Relaxed structures: VNbO4

Biaxial strain was applied to VNbO4 in the (001) plane. Positive strain is tensile. The atoms and the rest of the lattice relaxed, so that the only stress is the imposed one.

VNbO4 (I-4m2), -1% biaxial strain in the (001) plane, spin-polarized, relaxed in PBEsol (VASP):
{"group": "I-4m2", "cell": {"a": 3.818, "c": 9.817}, "sites": [["Nb", "2d", 0, 0.5, 0.75], ["O", "4e", 0, 0, 0.2069], ["O", "4f", 0, 0.5, 0.5449], ["V", "2a", 0, 0, 0]]}

VNbO4 (I-4m2), -0.5% biaxial strain in the (001) plane, spin-polarized, relaxed in PBEsol (VASP):
{"group": "I-4m2", "cell": {"a": 3.838, "c": 9.734}, "sites": [["Nb", "2d", 0, 0.5, 0.75], ["O", "4e", 0, 0, 0.2083], ["O", "4f", 0, 0.5, 0.5436], ["V", "2a", 0, 0, 0]]}

VNbO4 (I-4m2), +0.5% biaxial strain in the (001) plane, spin-polarized, relaxed in PBEsol (VASP):
{"group": "I-4m2", "cell": {"a": 3.876, "c": 9.551}, "sites": [["Nb", "2d", 0, 0.5, 0.75], ["O", "4e", 0, 0, 0.2112], ["O", "4f", 0, 0.5, 0.5405], ["V", "2a", 0, 0, 0]]}

VNbO4 (I-4m2), +1% biaxial strain in the (001) plane, spin-polarized, relaxed in PBEsol (VASP):
{"group": "I-4m2", "cell": {"a": 3.895, "c": 9.449}, "sites": [["Nb", "2d", 0, 0.5, 0.75], ["O", "4e", 0, 0, 0.2128], ["O", "4f", 0, 0.5, 0.5385], ["V", "2a", 0, 0, 0]]}

VNbO4 (I-4m2), +1% biaxial strain in the (001) plane, other dimensions held, spin-polarized, relaxed in PBEsol (VASP):
{"group": "I-4m2", "cell": {"a": 3.895, "c": 9.643}, "sites": [["Nb", "2d", 0, 0.5, 0.75], ["O", "4e", 0, 0, 0.2104], ["O", "4f", 0, 0.5, 0.5425], ["V", "2a", 0, 0, 0]]}
